Relaxed structures: NbWSnS6

In a sheet of NbWSnS6, one S atom in 30 (next to 2 Nb and 1 W) was replaced by P or Se. All runs used one cell of 45 atoms, in which the atoms and the in-plane lattice relaxed.

A sheet of NbWSnS6, relaxed in r2SCAN:
45
Lattice="7.1721 9.9126 0 -10.2776 6.6385 0 0 0 16.2441" pbc="T T F"
S 0.416 1.791 6.519
S -2.68 2.924 6.536
S -0.205 5.102 6.519
S -3.301 6.234 6.536
S -0.826 8.412 6.519
S -3.922 9.544 6.536
S 5.114 9.526 6.536
S -1.448 11.722 6.519
S -4.543 12.855 6.536
S -2.069 15.032 6.519
S -5.7 4.071 6.597
S -6.321 7.381 6.597
S 2.714 7.363 6.597
S -6.942 10.691 6.597
S 2.093 10.673 6.597
Nb -1.52 1.428 8.113
Sn 1.173 3.647 8.113
Nb -2.141 4.738 8.113
W -5.058 5.904 8.113
W 3.977 5.886 8.113
Sn -8.483 6.975 8.113
Sn 0.552 6.957 8.113
Nb -2.762 8.049 8.113
W -5.679 9.215 8.113
W 3.356 9.197 8.113
Sn -0.069 10.267 8.113
Nb -3.384 11.359 8.113
W 2.735 12.507 8.113
Sn -0.69 13.578 8.113
Nb -4.005 14.669 8.113
S -5.7 4.071 9.629
S -6.321 7.381 9.629
S 2.714 7.363 9.629
S -6.942 10.691 9.629
S 2.093 10.673 9.629
S 0.416 1.791 9.707
S -2.68 2.924 9.689
S -0.205 5.102 9.707
S -3.301 6.234 9.689
S -0.826 8.412 9.707
S -3.922 9.544 9.689
S 5.114 9.526 9.689
S -1.448 11.722 9.707
S -4.543 12.855 9.689
S -2.069 15.032 9.707

A sheet of NbWSnS6, relaxed in PBEsol:
45
Lattice="7.141 9.7848 0 -10.2023 6.5307 0 0 0 16.2441" pbc="T T F"
S 0.385 1.761 6.514
S -2.656 2.88 6.529
S -0.227 5.024 6.514
S -3.268 6.143 6.529
S -0.839 8.287 6.514
S -3.881 9.406 6.529
S 5.097 9.401 6.529
S -1.452 11.551 6.514
S -4.493 12.669 6.529
S -2.064 14.814 6.514
S -5.639 4.009 6.592
S -6.252 7.272 6.592
S 2.726 7.267 6.592
S -6.864 10.535 6.592
S 2.114 10.531 6.592
Nb -1.503 1.407 8.113
Sn 1.181 3.6 8.113
Nb -2.116 4.67 8.113
W -5.011 5.816 8.113
W 3.966 5.811 8.113
Sn -8.409 6.867 8.113
Sn 0.568 6.863 8.113
Nb -2.728 7.933 8.113
W -5.624 9.079 8.113
W 3.354 9.074 8.113
Sn -0.044 10.126 8.113
Nb -3.34 11.196 8.113
W 2.742 12.337 8.113
Sn -0.656 13.389 8.113
Nb -3.952 14.459 8.113
S -5.639 4.009 9.634
S -6.252 7.272 9.634
S 2.726 7.267 9.634
S -6.864 10.535 9.634
S 2.114 10.531 9.634
S 0.385 1.761 9.712
S -2.656 2.88 9.697
S -0.227 5.024 9.712
S -3.268 6.143 9.697
S -0.839 8.287 9.712
S -3.881 9.406 9.697
S 5.097 9.401 9.697
S -1.452 11.551 9.712
S -4.493 12.669 9.697
S -2.064 14.814 9.712

A sheet of NbWSnS6, relaxed in HSE06:
45
Lattice="7.1011 9.859 0 -10.192 6.6142 0 0 0 16.2441" pbc="T T F"
S 0.408 1.782 6.53
S -2.653 2.913 6.536
S -0.21 5.077 6.53
S -3.271 6.208 6.536
S -0.828 8.371 6.53
S -3.889 9.502 6.536
S 5.066 9.477 6.536
S -1.446 11.666 6.53
S -4.507 12.797 6.536
S -2.064 14.961 6.53
S -5.654 4.055 6.604
S -6.272 7.35 6.604
S 2.684 7.325 6.604
S -6.89 10.644 6.604
S 2.066 10.62 6.604
Nb -1.521 1.42 8.113
Sn 1.169 3.63 8.113
Nb -2.139 4.715 8.113
W -5.018 5.88 8.113
W 3.938 5.855 8.113
Sn -8.405 6.95 8.113
Sn 0.551 6.925 8.113
Nb -2.757 8.009 8.113
W 3.319 9.149 8.113
W -5.636 9.174 8.113
Sn -0.068 10.219 8.113
Nb -3.376 11.304 8.113
W 2.701 12.444 8.113
Sn -0.686 13.514 8.113
Nb -3.994 14.598 8.113
S -5.654 4.055 9.622
S -6.272 7.35 9.622
S 2.684 7.325 9.622
S -6.89 10.644 9.622
S 2.066 10.62 9.622
S 0.408 1.782 9.695
S -2.653 2.913 9.69
S -0.21 5.077 9.695
S -3.271 6.208 9.69
S -0.828 8.371 9.695
S -3.889 9.502 9.69
S 5.066 9.477 9.69
S -1.446 11.666 9.695
S -4.507 12.797 9.69
S -2.064 14.961 9.695

P substituting for S (next to 2 Nb and 1 W) in a sheet of NbWSnS6, 1 in 30, relaxed in r2SCAN:
45
Lattice="7.1621 9.9177 0 -10.2701 6.6468 0 0 0 16.2441" pbc="T T F"
S -2.667 2.927 6.544
S -0.199 5.092 6.535
S -3.29 6.226 6.536
S -0.816 8.412 6.495
P -3.939 9.55 6.519
S 5.116 9.536 6.544
S -1.44 11.742 6.495
S -4.539 12.882 6.536
S -2.07 15.059 6.535
S 0.425 1.794 6.556
S -5.687 4.067 6.582
S -6.318 7.368 6.59
S 2.715 7.379 6.582
S -6.947 10.72 6.59
S 2.092 10.681 6.581
Nb -1.522 1.429 8.133
Nb -2.14 4.741 8.125
W -5.057 5.906 8.101
W 3.968 5.893 8.101
Sn 0.55 6.966 8.106
Nb -2.763 8.065 8.093
W -5.677 9.223 8.105
W 3.348 9.208 8.106
Sn -0.07 10.275 8.08
Nb -3.381 11.359 8.093
W 2.728 12.509 8.106
Sn -0.692 13.585 8.106
Nb -4.005 14.683 8.125
Sn 1.168 3.65 8.157
Sn -8.48 6.982 8.157
S -5.704 4.064 9.617
S -6.308 7.374 9.635
S 2.698 7.376 9.617
S -6.935 10.718 9.635
S 2.078 10.678 9.615
S 0.4 1.79 9.745
S -2.69 2.929 9.698
S -0.213 5.115 9.725
S -3.319 6.242 9.688
S -0.809 8.433 9.688
S 5.095 9.525 9.698
S -3.927 9.552 9.709
S -1.426 11.724 9.688
S -4.56 12.857 9.688
S -2.074 15.033 9.725

P substituting for S (next to 2 Nb and 1 W) in a sheet of NbWSnS6, 1 in 30, relaxed in PBEsol:
45
Lattice="7.1271 9.7861 0 -10.1898 6.5369 0 0 0 16.2441" pbc="T T F"
S 0.389 1.763 6.528
S -2.649 2.882 6.528
S -0.228 5.015 6.517
S -3.258 6.137 6.534
S -0.844 8.285 6.493
P -3.907 9.406 6.517
S 5.091 9.404 6.528
S -1.459 11.561 6.493
S -4.487 12.687 6.534
S -2.07 14.832 6.517
S -5.624 4.013 6.579
S -6.235 7.272 6.601
S 2.728 7.272 6.579
S 2.108 10.534 6.576
S -6.85 10.55 6.601
Nb -1.502 1.408 8.117
Sn 1.179 3.603 8.132
Nb -2.114 4.669 8.119
W -5.008 5.82 8.109
W 3.956 5.811 8.109
Sn -8.398 6.871 8.132
Sn 0.567 6.868 8.095
Nb -2.731 7.941 8.111
W -5.614 9.085 8.149
W 3.341 9.081 8.107
Sn -0.047 10.13 8.076
Nb -3.342 11.197 8.111
W 2.731 12.336 8.107
Sn -0.657 13.392 8.095
Nb -3.953 14.47 8.119
S -5.641 3.997 9.623
S 2.706 7.281 9.623
S 2.096 10.532 9.621
S 0.376 1.76 9.726
S -2.661 2.879 9.699
S -0.229 5.035 9.717
S -3.283 6.142 9.704
S -6.24 7.265 9.655
S -0.815 8.305 9.695
S -3.863 9.414 9.735
S 5.078 9.403 9.699
S -6.857 10.554 9.655
S -1.425 11.552 9.695
S -4.509 12.673 9.704
S -2.064 14.812 9.717

P substituting for S (next to 2 Nb and 1 W) in a sheet of NbWSnS6, 1 in 30, relaxed in HSE06:
45
Lattice="7.0994 9.8626 0 -10.1917 6.6182 0 0 0 16.2441" pbc="T T F"
S -2.636 2.921 6.548
S -3.261 6.203 6.53
S -0.812 8.371 6.507
P -3.904 9.504 6.522
S 5.083 9.481 6.548
S -1.433 11.681 6.507
S -4.502 12.814 6.53
S 0.424 1.786 6.579
S -5.641 4.049 6.584
S -0.199 5.068 6.552
S -6.269 7.336 6.59
S 2.691 7.34 6.584
S 2.07 10.625 6.586
S -6.894 10.667 6.59
S -2.059 14.982 6.552
Nb -1.541 1.417 8.138
Nb -2.141 4.72 8.128
W -5.018 5.874 8.093
W 3.934 5.865 8.093
Sn 0.554 6.929 8.109
Nb -2.738 8.021 8.092
W -5.639 9.178 8.094
W 3.319 9.163 8.101
Sn -0.059 10.225 8.085
Nb -3.355 11.309 8.092
W 2.704 12.441 8.101
Sn -0.683 13.52 8.109
Nb -3.995 14.602 8.128
Sn 1.148 3.628 8.169
Sn -8.425 6.95 8.169
S -5.664 4.047 9.604
S -6.263 7.341 9.62
S 2.669 7.333 9.604
S 2.052 10.622 9.603
S -6.887 10.665 9.62
S 0.387 1.779 9.743
S -2.671 2.924 9.696
S -0.225 5.093 9.721
S -3.302 6.22 9.691
S -0.81 8.39 9.681
S -3.901 9.505 9.698
S 5.052 9.466 9.696
S -1.425 11.664 9.681
S -4.534 12.783 9.691
S -2.074 14.949 9.721

Se substituting for S (next to 2 Nb and 1 W) in a sheet of NbWSnS6, 1 in 30, relaxed in r2SCAN:
45
Lattice="7.1804 9.9228 0 -10.2891 6.645 0 0 0 16.2441" pbc="T T F"
Se -3.929 9.553 6.344
S 0.412 1.792 6.532
S -2.682 2.923 6.546
S -0.209 5.105 6.531
S -3.302 6.224 6.539
S -0.81 8.416 6.521
S 5.119 9.54 6.546
S -1.435 11.744 6.521
S -4.551 12.883 6.539
S -2.074 15.048 6.531
S -5.703 4.071 6.603
S -6.341 7.369 6.602
S 2.719 7.375 6.603
S -6.969 10.715 6.602
S 2.098 10.684 6.606
Nb -1.522 1.43 8.126
Sn 1.17 3.65 8.126
Nb -2.145 4.738 8.122
W -5.063 5.906 8.112
W 3.981 5.896 8.112
Sn -8.498 6.981 8.126
Sn 0.558 6.962 8.122
Nb -2.753 8.043 8.102
W -5.704 9.22 8.106
W 3.361 9.206 8.122
Sn -0.064 10.279 8.12
Nb -3.381 11.387 8.102
W 2.74 12.52 8.122
Sn -0.687 13.595 8.122
Nb -4.011 14.688 8.122
S -5.705 4.077 9.634
S -6.324 7.394 9.631
S 2.72 7.369 9.634
S -3.923 9.554 9.645
S -6.944 10.697 9.631
S 2.096 10.684 9.638
S 0.414 1.793 9.72
S -2.684 2.926 9.7
S -0.204 5.107 9.718
S -3.304 6.245 9.686
S -0.833 8.42 9.707
S 5.118 9.536 9.7
S -1.454 11.732 9.707
S -4.546 12.863 9.686
S -2.069 15.048 9.718

Se substituting for S (next to 2 Nb and 1 W) in a sheet of NbWSnS6, 1 in 30, relaxed in PBEsol:
45
Lattice="7.149 9.7941 0 -10.2131 6.5364 0 0 0 16.2441" pbc="T T F"
Se -3.889 9.414 6.337
S 0.379 1.762 6.52
S -2.66 2.879 6.538
S -0.233 5.028 6.523
S -3.267 6.134 6.534
S -0.824 8.293 6.52
S 5.101 9.413 6.538
S -1.438 11.569 6.52
S -4.498 12.695 6.534
S -2.071 14.826 6.523
S -5.641 4.009 6.598
S -6.268 7.261 6.597
S 2.732 7.279 6.598
S 2.118 10.541 6.603
S -6.886 10.557 6.597
Nb -1.504 1.408 8.121
Sn 1.177 3.602 8.119
Nb -2.117 4.67 8.12
W -5.016 5.817 8.111
W 3.97 5.821 8.111
Sn -8.423 6.872 8.119
Sn 0.573 6.868 8.122
Nb -2.722 7.93 8.108
W -5.646 9.084 8.112
W 3.36 9.084 8.123
Sn -0.041 10.135 8.125
Nb -3.339 11.219 8.108
W 2.747 12.348 8.123
Sn -0.653 13.404 8.122
Nb -3.957 14.477 8.12
S -5.643 4.012 9.638
S -6.255 7.284 9.635
S 2.731 7.275 9.638
S -6.866 10.541 9.635
S 2.118 10.541 9.644
S 0.388 1.763 9.718
S -2.657 2.881 9.706
S -0.221 5.029 9.719
S -3.273 6.152 9.694
S -0.852 8.293 9.715
S -3.885 9.414 9.662
S 5.105 9.412 9.706
S -1.464 11.559 9.715
S -4.497 12.677 9.694
S -2.06 14.829 9.719

Se substituting for S (next to 2 Nb and 1 W) in a sheet of NbWSnS6, 1 in 30, relaxed in HSE06:
45
Lattice="7.1098 9.8679 0 -10.2034 6.6194 0 0 0 16.2441" pbc="T T F"
Se -3.9 9.509 6.339
S 0.401 1.782 6.539
S -2.656 2.909 6.542
S -0.214 5.077 6.542
S -3.273 6.205 6.545
S -0.812 8.376 6.533
S 5.07 9.491 6.542
S -1.433 11.684 6.533
S -4.513 12.816 6.545
S -2.071 14.975 6.542
S -5.658 4.055 6.612
S -6.292 7.336 6.609
S 2.688 7.335 6.612
S 2.072 10.629 6.614
S -6.916 10.667 6.609
Nb -1.517 1.422 8.124
Sn 1.163 3.631 8.124
Nb -2.153 4.711 8.121
W -5.022 5.878 8.114
W 3.941 5.866 8.114
Sn 0.553 6.926 8.12
Sn -8.422 6.955 8.124
Nb -2.742 8.005 8.104
W -5.658 9.179 8.104
W 3.327 9.154 8.122
Sn -0.054 10.231 8.122
Nb -3.365 11.33 8.104
W 2.707 12.459 8.122
Sn -0.686 13.531 8.12
Nb -4.011 14.614 8.121
S -5.66 4.06 9.627
S 2.688 7.329 9.627
S -6.271 7.361 9.624
S 2.072 10.629 9.632
S -6.888 10.651 9.624
S 0.407 1.783 9.709
S -2.656 2.912 9.703
S -0.207 5.08 9.702
S -3.273 6.223 9.68
S -0.831 8.379 9.696
S -3.894 9.51 9.66
S 5.072 9.489 9.703
S -1.45 11.674 9.696
S -4.507 12.799 9.68
S -2.064 14.975 9.702
